Computed properties of ZnHg3S2Se2 (Fmm2)

This crystal was derived from MgCd3S2Se2 (Fmm2; itself made from CdSe by substitution) by replacing Cd by Hg, then replacing Mg by Zn.

We optimised the atoms and lattice with plane-wave PBEsol in VASP, keeping the symmetry. For comparison we relaxed it with the hybrid HSE06 (VASP), the machine-learned potential PET-OMat-S and r2SCAN (VASP).

Computing times, on virtual CPUs of a shared Intel Xeon server
Method | k-points | One run
PBEsol (VASP) | 5×5×5 | 2.1 min on 1 CPU
r2SCAN (VASP) | 5×5×5 | 2.8 min on 4 CPUs
HSE06 (VASP) | 3×3×3 | 2.7 min on 16 CPUs
PET-OMat-S | n/a | under 1 s on 1 CPU
One run is the wall time to compute the 8-atom cell from scratch, at fixed geometry with those k-points, plus any analysis of its bands, orbitals and charges, which differs between methods. Semilocal runs correct the energies, forces and stresses of HSE06 (VASP) for a coarse k-mesh, and a single run's time leaves them out.

Spin-orbit coupling is left out of the properties listed below, though the crystal holds Hg. The formation energy's elemental references include the S8 molecule. The HSE06 k-mesh is coarse, which can put its gap about 0.1 eV off.

The crystal is orthorhombic, Fmm2 (No. 42), with a = 8.284 Å, b = 8.354 Å, c = 11.755 Å. Its sites are Zn 4a (0, 0, 0.2609); S 8d (0.236, 0, 0.3687); Se 8c (0, 0.232, 0.1328); Hg 8b (1/4, 1/4, 0.4931), 4a (0, 0, 0.7498). Zn has 2 S at 2.33 and 2 Se at 2.45 Å; Hg has 2 S at 2.55 to 2.60 and 2 Se at 2.63 to 2.65 Å.

Property | Method and value
Band gap (eV) | PBEsol gives 0.00, HSE06 gives 0.64
Formation energy (eV/atom) | PBEsol gives −0.313, HSE06 gives −0.409, PET-OMat-S gives −0.298
Volume per atom (Å³) | PBEsol gives 25.42, HSE06 gives 26.01, PET-OMat-S gives 26.92, r2SCAN gives 25.97
Bulk modulus (GPa) | PBEsol gives 59, PET-OMat-S gives 48
Harmonic-mean electron mass (m_e) | HSE06 gives 0.059
Harmonic-mean hole mass (m_e) | HSE06 gives 0.16
Shear modulus (GPa) | PBEsol gives 18, PET-OMat-S gives 18
Debye temperature from elasticity (K) | PBEsol gives 178, PET-OMat-S gives 180

It has no band gap in PBEsol.

At 0 K, PBEsol finds no imaginary vibration at the zone centre.